Relaxed structures from a DFT study of H on O's site in Y2O3 (Ia-3)

They can include metastable forms and reference structures, such as a clean host or a free molecule. Learned potentials proposed many of the starting structures, and made any amorphous part.

A periodic cell (HO47Y32, charge +1), relaxed in r2SCAN:
80
Lattice="0 0 -10.6087 0 10.6087 0 10.6087 0 0" pbc="T T T"
Y 7.948 2.297 -10.606
Y 0.004 5.312 -10.596
Y 2.658 8.291 -10.596
O 3.798 1.373 -9.578
O 6.8 3.922 -9.577
O 1.493 6.683 -9.566
O 9.118 9.233 -9.574
O 9.574 1.488 -9.235
O 1.045 3.8 -9.233
O 6.348 6.796 -9.235
O 4.261 9.118 -9.23
O 6.683 1.04 -9.124
O 3.921 4.26 -9.125
O 9.231 6.346 -9.115
O 1.374 9.581 -9.113
Y 5.309 2.661 -8.321
Y 0.003 7.948 -8.316
Y 8.292 0 -7.973
Y 2.31 5.306 -7.959
Y 7.612 5.298 -7.959
Y 2.997 10.6 -7.963
Y 10.607 2.651 -7.606
Y 5.301 7.95 -7.617
O 9.234 4.254 -6.794
O 3.924 6.347 -6.795
O 6.681 9.564 -6.801
O 1.389 1.046 -6.732
O 4.269 1.506 -6.697
O 6.343 3.806 -6.689
O 1.039 6.803 -6.684
O 9.565 9.103 -6.691
O 6.8 6.683 -6.352
O 9.123 1.359 -6.342
O 1.502 3.921 -6.348
O 3.81 9.235 -6.349
Y 2.727 2.333 -5.367
Y 10.573 10.531 -5.375
Y 7.949 2.989 -5.313
Y 0.005 5.308 -5.308
Y 5.315 5.312 -5.306
Y 2.655 7.614 -5.311
Y 7.939 8.291 -5.301
Y 5.308 10.599 -5.311
O 6.78 1.375 -4.265
O 3.817 3.933 -4.274
O 9.114 6.676 -4.264
O 1.493 9.279 -4.26
H 1.03 1.51 -3.951
O 9.6 3.771 -3.93
O 4.262 6.804 -3.929
O 6.341 9.115 -3.931
O 3.864 1.06 -3.836
O 6.695 4.253 -3.814
O 1.377 6.366 -3.813
O 9.235 9.577 -3.826
Y 5.299 2.656 -3.002
Y 10.602 7.957 -2.993
Y 2.999 5.315 -2.657
Y 8.301 5.31 -2.659
Y 7.606 10.607 -2.656
Y 2.353 10.557 -2.617
Y 10.567 2.702 -2.253
Y 5.319 7.942 -2.309
O 9.23 1.052 -1.504
O 1.37 4.271 -1.496
O 6.69 6.337 -1.5
O 3.932 9.559 -1.498
O 6.341 1.492 -1.385
O 4.257 3.815 -1.389
O 9.569 6.794 -1.38
O 1.057 9.103 -1.375
O 1.489 1.385 -1.132
O 9.125 3.919 -1.044
O 3.815 6.686 -1.044
O 6.797 9.229 -1.045
Y 2.657 2.998 -0.014
Y 5.304 5.303 -0.004
Y 7.957 7.611 -0.005
Y 5.31 10.607 0.001
Y 10.605 10.602 -0.011

A periodic cell (HO47Y32, charge -1), relaxed in r2SCAN:
80
Lattice="0 0 -10.6087 0 10.6087 0 10.6087 0 0" pbc="T T T"
Y 2.644 2.982 -10.595
Y 10.596 5.284 -10.584
Y 7.949 7.593 -10.6
Y 2.652 8.266 -10.604
O 3.807 1.352 -9.559
O 6.803 3.902 -9.569
O 1.482 6.674 -9.551
O 9.126 9.209 -9.578
O 9.572 1.469 -9.233
O 1.03 3.786 -9.22
O 6.339 6.767 -9.229
O 4.261 9.096 -9.224
O 6.682 1.018 -9.121
O 3.929 4.24 -9.119
O 9.223 6.339 -9.092
O 1.378 9.555 -9.101
Y 5.306 2.63 -8.294
Y 0.005 7.928 -8.281
Y 2.311 5.293 -7.961
Y 8.292 10.577 -7.968
Y 7.632 5.269 -7.944
Y 2.993 10.602 -7.932
Y 0.003 2.624 -7.604
Y 5.305 7.934 -7.612
O 9.257 4.225 -6.763
O 3.934 6.335 -6.801
O 6.674 9.544 -6.794
O 1.371 1.02 -6.749
O 4.272 1.47 -6.679
O 6.369 3.784 -6.689
O 1.052 6.758 -6.656
O 9.54 9.071 -6.691
O 9.089 1.33 -6.378
O 1.527 3.895 -6.44
O 6.813 6.661 -6.364
O 3.809 9.211 -6.343
Y 2.627 2.37 -5.259
Y 7.971 2.961 -5.295
Y 5.334 5.287 -5.307
Y 2.651 7.599 -5.299
Y 7.96 8.254 -5.298
Y 5.291 10.593 -5.298
Y 10.58 10.561 -5.322
Y 0.113 5.165 -5.185
O 6.792 1.344 -4.261
O 3.943 3.896 -4.304
O 9.139 6.642 -4.251
O 1.485 9.244 -4.271
O 9.469 3.796 -3.888
O 4.258 6.757 -3.933
O 6.336 9.078 -3.925
O 3.898 1.03 -3.795
H 1.452 3.729 -3.846
O 6.692 4.247 -3.805
O 1.396 6.42 -3.779
O 9.207 9.512 -3.822
Y 5.322 2.629 -3.004
Y 10.598 7.942 -2.989
Y 2.934 5.183 -2.722
Y 7.63 10.589 -2.653
Y 8.294 5.29 -2.647
Y 2.32 10.556 -2.64
Y 0.066 2.704 -2.363
Y 5.286 7.909 -2.31
O 9.233 1.024 -1.484
O 6.672 6.328 -1.488
O 3.932 9.532 -1.483
O 6.354 1.466 -1.377
O 4.252 3.764 -1.388
O 1.386 4.291 -1.371
O 9.555 6.791 -1.361
O 1.048 9.091 -1.365
O 1.51 1.373 -1.089
O 9.122 3.913 -1.036
O 3.794 6.643 -1.043
O 6.795 9.206 -1.04
Y 7.977 2.286 -0.015
Y 5.289 5.277 -0.015
Y 0.004 10.605 -0.014
Y 5.306 10.589 -0.001

A periodic cell (HO47Y32, charge -1, atomic moments summing to 1.1 μB), relaxed in r2SCAN:
80
Lattice="0 0 -10.6087 0 10.6087 0 10.6087 0 0" pbc="T T T"
Y 10.599 5.301 -10.599
Y 2.657 8.283 -10.597
O 3.792 1.376 -9.576
O 6.803 3.928 -9.577
O 1.479 6.695 -9.56
O 9.128 9.225 -9.578
O 9.58 1.491 -9.247
O 1.039 3.805 -9.238
O 6.338 6.791 -9.238
O 4.258 9.13 -9.228
O 6.675 1.045 -9.134
O 3.926 4.261 -9.137
O 9.224 6.357 -9.097
O 1.377 9.58 -9.097
Y 5.305 2.66 -8.305
Y 10.607 7.96 -8.281
Y 2.317 5.314 -7.972
Y 8.284 10.598 -7.984
Y 2.974 0.022 -7.935
Y 7.63 5.283 -7.947
Y 0.001 2.648 -7.622
Y 5.301 7.957 -7.623
O 9.26 4.247 -6.781
O 3.935 6.355 -6.805
O 6.663 9.565 -6.81
O 1.354 1.063 -6.703
O 4.254 1.509 -6.691
O 6.372 3.797 -6.69
O 1.06 6.802 -6.677
O 9.53 9.114 -6.682
O 9.072 1.37 -6.453
O 1.531 3.931 -6.428
O 6.811 6.682 -6.374
O 3.797 9.238 -6.358
Y 5.284 0.005 -5.314
Y 10.499 0.017 -5.274
Y 2.651 2.377 -5.279
Y 8.015 2.948 -5.26
Y 0.074 5.25 -5.256
Y 5.344 5.305 -5.315
Y 2.649 7.632 -5.304
Y 7.95 8.276 -5.304
O 6.728 1.378 -4.294
O 3.917 3.93 -4.325
O 9.129 6.67 -4.269
O 1.474 9.269 -4.25
H 1.138 1.351 -3.917
O 9.533 3.888 -3.903
O 4.266 6.794 -3.941
O 6.333 9.118 -3.941
O 3.886 1.048 -3.811
O 6.701 4.263 -3.804
O 1.398 6.408 -3.808
O 9.201 9.472 -3.799
Y 5.309 2.654 -3.019
Y 10.606 7.946 -2.991
Y 7.659 0.048 -2.703
Y 2.953 5.229 -2.714
Y 8.301 5.319 -2.66
Y 2.351 10.55 -2.628
Y 10.589 2.683 -2.373
Y 5.308 7.944 -2.32
O 6.677 6.354 -1.496
O 3.939 9.549 -1.488
O 9.228 1.02 -1.436
O 6.352 1.501 -1.394
O 4.252 3.799 -1.4
O 1.369 4.314 -1.421
O 9.557 6.803 -1.366
O 1.058 9.098 -1.362
O 1.491 1.382 -1.129
O 9.121 3.918 -1.056
O 3.8 6.672 -1.05
O 6.804 9.239 -1.052
Y 0.003 0.005 -0.012
Y 5.315 0.006 -0.014
Y 7.971 2.302 -0.013
Y 2.634 3.002 -0.025
Y 5.295 5.3 -0.023
Y 7.95 7.619 -0.002

A periodic cell (HO47Y32, charge -3, atomic moments summing to 1.1 μB), relaxed in r2SCAN:
80
Lattice="0 0 -10.6087 0 10.6087 0 10.6087 0 0" pbc="T T T"
Y 10.583 0 -10.6
Y 0.011 5.293 -10.577
Y 2.658 8.287 -10.598
O 6.827 3.95 -9.561
O 3.779 1.404 -9.485
O 1.486 6.701 -9.535
O 9.11 9.218 -9.538
O 9.56 1.492 -9.221
O 1.044 3.796 -9.233
O 6.368 6.815 -9.224
O 4.244 9.151 -9.234
O 6.663 1.068 -9.144
O 3.95 4.271 -9.147
O 9.234 6.366 -9.077
O 1.363 9.576 -9.064
Y 5.309 2.668 -8.289
Y 0.007 7.957 -8.254
Y 8.265 0.002 -7.98
Y 2.335 5.293 -7.98
Y 2.974 0.037 -7.921
Y 7.652 5.284 -7.932
Y 0.013 2.648 -7.621
Y 5.301 7.963 -7.639
O 9.277 4.242 -6.758
O 3.954 6.353 -6.81
O 6.681 9.538 -6.828
O 1.345 1.062 -6.681
O 4.283 1.505 -6.698
O 6.398 3.801 -6.68
O 1.082 6.801 -6.66
O 9.534 9.113 -6.669
O 9.057 1.369 -6.442
O 1.546 3.927 -6.442
O 6.83 6.682 -6.372
O 3.811 9.227 -6.376
Y 5.302 0.004 -5.347
Y 5.372 5.295 -5.291
Y 2.661 7.655 -5.283
Y 7.967 8.264 -5.293
Y 10.51 0.013 -5.249
Y 2.628 2.38 -5.224
Y 8.009 2.943 -5.213
Y 0.111 5.225 -5.216
O 3.956 3.911 -4.38
O 6.709 1.373 -4.286
O 9.149 6.676 -4.245
O 1.495 9.29 -4.24
O 6.351 9.101 -3.954
O 3.891 0.933 -3.947
H 1.073 1.339 -3.871
O 9.519 3.9 -3.877
O 4.278 6.785 -3.943
O 6.701 4.267 -3.772
O 1.416 6.435 -3.794
O 9.211 9.466 -3.789
Y 5.192 2.565 -2.965
Y 0.039 7.979 -2.971
Y 7.67 0.064 -2.702
Y 2.955 5.178 -2.742
Y 8.304 5.322 -2.641
Y 2.41 0.105 -2.531
Y 0.037 2.702 -2.363
Y 5.303 7.947 -2.318
O 6.697 6.384 -1.48
O 3.925 9.479 -1.499
O 9.217 1.001 -1.421
O 6.436 1.535 -1.407
O 4.348 3.932 -1.41
O 1.394 4.374 -1.383
O 9.572 6.828 -1.345
O 1.06 9.131 -1.336
O 6.795 9.262 -1.064
O 1.357 1.4 -0.981
O 9.137 3.938 -1.035
O 3.811 6.691 -1.019
Y 5.228 0.106 -0.1
Y 2.72 2.956 -0.133
Y 7.984 2.314 -0.014
Y 5.305 5.337 -0.012
Y 7.951 7.648 0.001

A periodic cell (HO47Y32, charge -2, atomic moments summing to 0.6 μB), relaxed in r2SCAN:
80
Lattice="0 0 -10.6087 0 10.6087 0 10.6087 0 0" pbc="T T T"
Y 2.634 2.978 -10.598
Y 5.28 5.271 -10.604
Y 10.581 5.287 -10.604
Y 7.945 7.579 -10.592
O 3.807 1.347 -9.569
O 6.793 3.89 -9.554
O 1.487 6.674 -9.562
O 9.127 9.207 -9.573
O 9.568 1.463 -9.236
O 1.02 3.789 -9.228
O 6.327 6.765 -9.223
O 4.256 9.094 -9.233
O 6.677 1.009 -9.116
O 3.919 4.221 -9.107
O 9.228 6.335 -9.099
O 1.376 9.554 -9.11
Y 5.308 2.634 -8.281
Y 0 7.926 -8.277
Y 2.323 5.299 -7.961
Y 8.281 10.554 -7.954
Y 7.634 5.261 -7.946
Y 2.984 10.605 -7.942
Y 0.002 2.618 -7.61
Y 5.304 7.934 -7.618
O 9.267 4.215 -6.774
O 3.946 6.346 -6.789
O 6.657 9.544 -6.783
O 1.361 1.012 -6.748
O 4.249 1.49 -6.691
O 6.38 3.794 -6.673
O 1.067 6.754 -6.671
O 9.527 9.052 -6.683
O 1.538 3.89 -6.459
O 9.082 1.321 -6.389
O 6.829 6.671 -6.44
O 3.795 9.225 -6.354
Y 5.281 0.007 -5.309
Y 2.635 2.39 -5.264
Y 7.976 2.956 -5.29
Y 2.649 7.605 -5.307
Y 10.554 10.542 -5.331
Y 0.129 5.165 -5.19
Y 5.415 5.366 -5.22
Y 7.884 8.199 -5.211
O 6.786 1.355 -4.271
O 3.956 3.919 -4.3
O 9.257 6.65 -4.319
O 1.479 9.255 -4.275
O 9.466 3.826 -3.894
O 4.187 6.777 -3.924
O 6.275 9.2 -3.913
O 3.877 1.048 -3.807
H 1.452 3.729 -3.848
O 6.703 4.166 -3.783
O 1.406 6.418 -3.782
O 9.188 9.502 -3.807
Y 5.313 2.627 -3.002
Y 0 7.942 -3.005
Y 2.933 5.188 -2.726
Y 8.241 5.383 -2.728
Y 7.618 10.602 -2.66
Y 2.331 10.551 -2.641
Y 0.035 2.727 -2.364
Y 5.374 7.842 -2.366
O 9.227 1.034 -1.481
O 3.946 9.526 -1.501
O 6.348 1.463 -1.373
O 4.24 3.755 -1.38
O 1.379 4.29 -1.376
O 6.684 6.274 -1.378
O 9.55 6.81 -1.38
O 1.056 9.094 -1.369
O 1.501 1.374 -1.097
O 9.103 3.928 -1.038
O 3.805 6.631 -1.049
O 6.813 9.194 -1.044
Y 7.972 2.295 -0.018
Y 2.669 8.259 -0.02
Y 5.306 10.572 -0.016
Y 10.606 10.601 -0.02

A periodic cell (HO47Y32, atomic moments summing to 0.5 μB), relaxed in r2SCAN:
80
Lattice="0 0 -10.6087 0 10.6087 0 10.6087 0 0" pbc="T T T"
Y 10.601 5.316 -10.581
Y 2.654 8.285 -10.601
O 3.804 1.379 -9.568
O 6.806 3.925 -9.587
O 1.487 6.696 -9.552
O 9.117 9.24 -9.583
O 9.57 1.494 -9.237
O 1.04 3.806 -9.219
O 6.338 6.795 -9.243
O 4.255 9.127 -9.23
O 6.685 1.046 -9.133
O 3.929 4.267 -9.129
O 9.221 6.367 -9.104
O 1.373 9.591 -9.105
Y 5.308 2.663 -8.312
Y 0.003 7.951 -8.305
Y 8.287 -0.001 -7.979
Y 2.316 5.313 -7.962
Y 7.623 5.299 -7.965
Y 2.991 0.017 -7.944
Y 0.006 2.648 -7.609
Y 5.303 7.96 -7.625
O 9.247 4.246 -6.793
O 3.933 6.359 -6.804
O 6.675 9.572 -6.801
O 1.377 1.046 -6.705
O 4.267 1.516 -6.682
O 6.363 3.815 -6.702
O 1.046 6.796 -6.673
O 9.542 9.088 -6.701
O 9.116 1.351 -6.351
O 1.519 3.923 -6.398
O 6.813 6.69 -6.375
O 3.805 9.238 -6.354
Y 10.564 10.512 -5.376
Y 5.29 0.002 -5.31
Y 2.671 2.389 -5.291
Y 7.953 2.987 -5.314
Y 0.055 5.248 -5.256
Y 5.337 5.323 -5.315
Y 2.657 7.617 -5.306
Y 7.941 8.279 -5.302
O 6.783 1.369 -4.272
O 3.923 3.931 -4.331
O 9.124 6.665 -4.26
O 1.492 9.272 -4.267
H 0.923 1.345 -3.91
O 9.534 3.774 -3.928
O 4.26 6.789 -3.937
O 6.334 9.107 -3.933
O 3.867 1.05 -3.821
O 6.702 4.261 -3.817
O 1.385 6.398 -3.805
O 9.222 9.55 -3.828
Y 5.313 2.655 -3.014
Y 10.604 7.953 -2.99
Y 7.615 0.001 -2.659
Y 2.96 5.229 -2.709
Y 8.302 5.302 -2.656
Y 2.345 10.56 -2.618
Y 0.054 2.749 -2.308
Y 5.293 7.931 -2.315
O 9.244 1.049 -1.518
O 6.684 6.344 -1.506
O 3.926 9.557 -1.492
O 6.349 1.489 -1.39
O 4.26 3.797 -1.399
O 1.384 4.332 -1.39
O 9.559 6.807 -1.373
O 1.049 9.109 -1.37
O 1.504 1.392 -1.111
O 3.797 6.671 -1.052
O 9.14 3.932 -1.049
O 6.789 9.23 -1.05
Y 5.306 0.005 -0.003
Y 10.606 0.013 -0.022
Y 7.971 2.308 -0.025
Y 2.652 3.01 -0.001
Y 5.295 5.303 -0.023
Y 7.948 7.616 -0.005

A periodic cell (HO95Y64, charge +1), relaxed in r2SCAN:
160
Lattice="-10.6087 -10.6087 0 -10.6087 0 -10.6087 0 -10.6087 -10.6087" pbc="T T T"
O -12.108 -11.988 -20.174
O -14.871 -14.421 -19.842
O -17.289 -16.954 -19.727
Y -13.605 -15.912 -18.566
Y -12.936 -10.61 -18.584
Y -15.917 -13.263 -18.224
Y -10.611 -7.957 -18.218
O -17.292 -14.871 -17.406
O -14.537 -11.655 -17.408
O -16.938 -19.714 -17.304
O -14.875 -17.403 -17.295
O -11.663 -12.12 -17.3
O -9.219 -9.561 -17.335
O -19.717 -17.296 -16.956
O -14.421 -14.535 -16.959
O -12.095 -9.25 -16.954
Y -10.652 -10.696 -15.991
Y -7.867 -8.265 -15.989
Y -13.265 -18.219 -15.914
Y -15.906 -15.9 -15.912
Y -10.614 -15.908 -15.913
Y -18.566 -13.603 -15.916
Y -13.288 -12.928 -15.907
O -14.44 -19.838 -14.867
O -17.402 -17.281 -14.877
O -12.107 -14.528 -14.865
O -9.115 -11.935 -14.869
O -14.424 -9.232 -14.875
H -9.573 -9.093 -14.555
O -11.655 -17.402 -14.536
O -16.957 -14.414 -14.533
O -14.873 -12.103 -14.533
O -11.615 -6.838 -14.536
O -14.539 -16.956 -14.416
O -19.842 -14.871 -14.423
O -9.23 -14.848 -14.42
O -11.983 -11.641 -14.431
O -6.745 -9.543 -14.442
Y -15.915 -18.557 -13.6
Y -10.615 -13.264 -13.598
Y -18.22 -15.898 -13.261
Y -12.92 -15.913 -13.258
Y -13.615 -10.606 -13.265
Y -3 -10.609 -13.26
Y -12.92 -5.296 -13.267
Y -8.245 -10.673 -13.219
Y -10.611 -18.562 -12.918
Y -15.915 -13.258 -12.912
Y -5.291 -13.278 -12.92
Y -10.658 -7.903 -12.846
O -11.994 -20.17 -12.102
O -9.232 -16.952 -12.103
O -14.537 -14.867 -12.101
O -6.67 -11.665 -12.101
O -17.294 -11.649 -12.1
O -11.984 -9.56 -12.107
O -9.238 -6.339 -12.1
O -11.652 -14.415 -11.985
O -20.179 -12.102 -11.983
O -9.548 -12.115 -11.981
O -14.871 -9.116 -11.988
O -4.271 -9.117 -11.987
O -6.353 -6.787 -11.991
O -11.654 -3.814 -11.988
O -12.105 -17.289 -11.651
O -6.79 -14.536 -11.653
O -14.419 -11.984 -11.652
O -3.81 -11.991 -11.654
O -9.115 -9.225 -11.744
O -17.411 -14.529 -11.649
O -12.099 -6.684 -11.648
Y -10.614 -21.212 -10.613
Y -7.959 -18.221 -10.611
Y -15.913 -15.906 -10.606
Y -10.614 -15.916 -10.607
Y -13.265 -13.605 -10.608
Y -18.565 -12.91 -10.611
Y -7.95 -12.937 -10.589
Y -15.915 -10.611 -10.611
Y -10.606 -10.619 -10.61
Y -5.293 -10.613 -10.598
Y -13.272 -8.311 -10.6
Y -2.655 -8.293 -10.611
Y -7.951 -7.609 -10.616
Y -10.604 -5.286 -10.598
Y -13.263 -2.999 -10.608
O -9.117 -14.539 -9.564
O -12.096 -11.984 -9.576
O -17.407 -9.23 -9.562
O -6.809 -9.235 -9.581
O -14.412 -6.683 -9.572
O -3.816 -6.68 -9.567
O -9.116 -3.92 -9.563
O -9.566 -17.41 -9.226
O -14.872 -14.418 -9.23
O -16.961 -12.097 -9.226
O -6.346 -12.104 -9.231
O -11.643 -9.12 -9.239
O -1.049 -9.115 -9.225
O -9.566 -6.799 -9.238
O -11.99 -14.87 -9.114
O -9.23 -11.653 -9.12
O -14.532 -9.567 -9.119
O -3.933 -9.563 -9.117
O -6.688 -6.348 -9.121
O -11.986 -4.261 -9.117
O -9.237 -1.029 -9.105
Y -10.614 -13.264 -8.302
Y -5.31 -7.951 -8.304
Y -15.902 -7.947 -8.319
Y -10.606 -2.659 -8.314
Y -8.298 -15.909 -7.963
Y -18.219 -10.615 -7.964
Y -12.914 -10.611 -7.958
Y -7.616 -10.608 -7.956
Y -8.298 -5.304 -7.954
Y -2.998 -5.304 -7.958
Y -10.61 -7.954 -7.613
Y -5.303 -2.656 -7.617
O -14.538 -11.649 -6.797
O -9.234 -9.564 -6.799
O -1.376 -6.358 -6.798
O -11.99 -6.344 -6.797
O -6.686 -4.257 -6.795
O -9.567 -14.424 -6.686
O -11.654 -12.103 -6.687
O -6.351 -9.114 -6.689
O -4.261 -6.801 -6.686
O -9.568 -3.799 -6.681
O -6.8 -11.988 -6.352
O -12.108 -9.229 -6.35
O -9.119 -6.676 -6.348
O -3.812 -3.926 -6.35
O -6.798 -1.372 -6.348
Y -10.606 -15.907 -5.311
Y -13.259 -12.919 -5.31
Y -10.61 -10.608 -5.305
Y -5.312 -10.608 -5.308
Y -7.959 -8.298 -5.306
Y -2.658 -7.619 -5.31
Y -5.303 -5.306 -5.309
Y -7.952 -2.994 -5.307
Y -5.296 -0.012 -5.305
O -9.118 -11.987 -4.261
O -6.797 -6.679 -4.263
O -1.497 -3.938 -4.265
O -9.569 -9.114 -3.928
O -6.346 -3.809 -3.93
O -4.266 -1.494 -3.929
O -11.993 -11.656 -3.813
O -6.685 -9.563 -3.813
O -3.913 -6.35 -3.818
Y -10.609 -13.259 -2.997
Y -5.307 -7.954 -2.999
Y -8.303 -10.606 -2.654
Y -7.613 -5.301 -2.653
O -3.919 -4.269 -1.499
O -6.349 -6.797 -1.38
O -9.119 -9.229 -1.043
Y -5.303 -5.307 -0.003

A periodic cell (HO95Y64, charge -1), relaxed in r2SCAN:
160
Lattice="-10.6087 -10.6087 0 -10.6087 0 -10.6087 0 -10.6087 -10.6087" pbc="T T T"
O -12.094 -11.986 -20.187
O -14.874 -14.422 -19.843
O -17.284 -16.96 -19.735
Y -13.601 -15.917 -18.571
Y -12.927 -10.617 -18.579
Y -15.912 -13.261 -18.224
Y -10.605 -7.961 -18.225
O -17.278 -14.864 -17.416
O -14.543 -11.648 -17.407
O -9.238 -9.57 -17.368
O -16.941 -19.732 -17.294
O -14.847 -17.41 -17.3
O -11.677 -12.124 -17.304
O -19.689 -17.305 -17.067
O -14.402 -14.53 -16.976
O -12.124 -9.255 -16.992
Y -13.25 -18.22 -15.914
Y -15.882 -15.903 -15.918
Y -18.564 -13.598 -15.913
Y -13.269 -12.924 -15.913
Y -15.914 -10.612 -15.908
Y -10.632 -10.633 -15.937
Y -5.314 -10.601 -15.915
Y -7.975 -8.214 -15.879
Y -10.495 -5.428 -15.801
O -14.413 -19.843 -14.875
O -17.264 -17.301 -14.912
O -12.1 -14.543 -14.872
O -9.123 -11.978 -14.876
O -14.431 -9.237 -14.869
O -11.633 -17.408 -14.536
O -16.957 -14.439 -14.546
O -14.881 -12.109 -14.537
O -11.761 -6.79 -14.499
H -9.157 -6.85 -14.465
O -14.492 -16.956 -14.422
O -9.228 -14.864 -14.418
O -19.82 -14.782 -14.396
O -12.001 -11.689 -14.429
O -6.701 -9.558 -14.41
Y -15.891 -18.564 -13.613
Y -10.611 -13.26 -13.606
Y -18.283 -16.013 -13.332
Y -12.906 -15.915 -13.26
Y -13.584 -10.601 -13.264
Y -8.282 -10.64 -13.254
Y -2.994 -10.612 -13.266
Y -12.932 -5.296 -13.261
Y -10.547 -7.884 -12.978
Y -10.603 -18.566 -12.917
Y -15.93 -13.284 -12.924
Y -5.301 -13.265 -12.917
O -11.98 -20.177 -12.109
O -9.228 -16.952 -12.112
O -14.531 -14.877 -12.104
O -17.291 -11.658 -12.104
O -6.67 -11.662 -12.095
O -11.986 -9.559 -12.088
O -11.651 -14.415 -11.987
O -20.168 -12.097 -11.982
O -9.559 -12.11 -11.984
O -14.869 -9.115 -11.989
O -4.248 -9.122 -11.986
O -6.351 -6.823 -11.995
O -9.223 -6.304 -11.977
O -11.657 -3.802 -11.976
O -12.097 -17.294 -11.654
O -17.419 -14.554 -11.663
O -6.801 -14.539 -11.651
O -14.417 -11.992 -11.655
O -3.808 -11.986 -11.652
O -9.098 -9.218 -11.702
O -12.097 -6.669 -11.648
Y -7.954 -18.221 -10.612
Y -15.925 -15.916 -10.626
Y -10.606 -15.913 -10.612
Y -13.263 -13.608 -10.606
Y -18.559 -12.931 -10.613
Y -7.957 -12.919 -10.604
Y -21.208 -10.608 -10.609
Y -15.908 -10.613 -10.613
Y -10.606 -10.592 -10.627
Y -5.302 -10.604 -10.611
Y -13.241 -8.299 -10.624
Y -2.646 -8.302 -10.612
Y -7.962 -7.606 -10.598
Y -15.911 -5.311 -10.61
Y -10.619 -5.303 -10.585
Y -13.26 -2.995 -10.607
O -9.121 -14.53 -9.574
O -12.092 -11.99 -9.569
O -17.406 -9.232 -9.566
O -6.796 -9.234 -9.563
O -14.415 -6.682 -9.573
O -3.804 -6.685 -9.565
O -9.115 -3.92 -9.544
O -9.573 -17.412 -9.262
O -14.868 -14.428 -9.229
O -16.953 -12.104 -9.227
O -6.344 -12.1 -9.232
O -11.64 -9.116 -9.226
O -1.043 -9.118 -9.242
O -9.566 -6.797 -9.195
O -11.982 -14.874 -9.115
O -9.227 -11.653 -9.113
O -14.527 -9.57 -9.12
O -3.929 -9.564 -9.12
O -6.681 -6.345 -9.112
O -11.994 -4.245 -9.098
O -9.228 -1.035 -9.109
Y -10.602 -13.274 -8.284
Y -15.91 -7.962 -8.297
Y -5.301 -7.951 -8.301
Y -10.606 -2.649 -8.301
Y -8.292 -15.906 -7.972
Y -12.91 -10.613 -7.961
Y -7.611 -10.606 -7.956
Y -18.22 -10.596 -7.938
Y -8.301 -5.304 -7.949
Y -2.975 -5.315 -7.942
Y -10.604 -7.958 -7.604
Y -5.298 -2.655 -7.612
O -14.529 -11.657 -6.796
O -9.226 -9.565 -6.795
O -1.356 -6.366 -6.771
O -11.978 -6.345 -6.797
O -6.683 -4.258 -6.795
O -9.554 -14.446 -6.665
O -11.646 -12.102 -6.682
O -6.345 -9.111 -6.681
O -4.258 -6.799 -6.684
O -9.563 -3.806 -6.676
O -6.798 -11.981 -6.353
O -12.101 -9.233 -6.349
O -9.11 -6.681 -6.334
O -3.809 -3.933 -6.347
O -6.794 -1.383 -6.344
Y -13.244 -12.937 -5.302
Y -10.607 -10.608 -5.303
Y -7.956 -8.303 -5.301
Y -2.643 -7.628 -5.297
Y -10.605 -5.303 -5.303
Y -5.303 -5.311 -5.306
Y -7.954 -2.995 -5.303
O -9.11 -11.962 -4.268
O -6.805 -6.683 -4.264
O -1.466 -3.94 -4.253
O -9.566 -9.111 -3.926
O -6.348 -3.811 -3.926
O -4.256 -1.502 -3.926
O -11.988 -11.647 -3.818
O -6.687 -9.565 -3.811
O -3.957 -6.342 -3.806
Y -10.611 -13.255 -2.994
Y -5.304 -7.959 -2.997
Y -8.299 -10.61 -2.652
Y -7.61 -5.305 -2.655
O -3.936 -4.253 -1.489
O -6.349 -6.798 -1.384
O -9.11 -9.227 -1.047
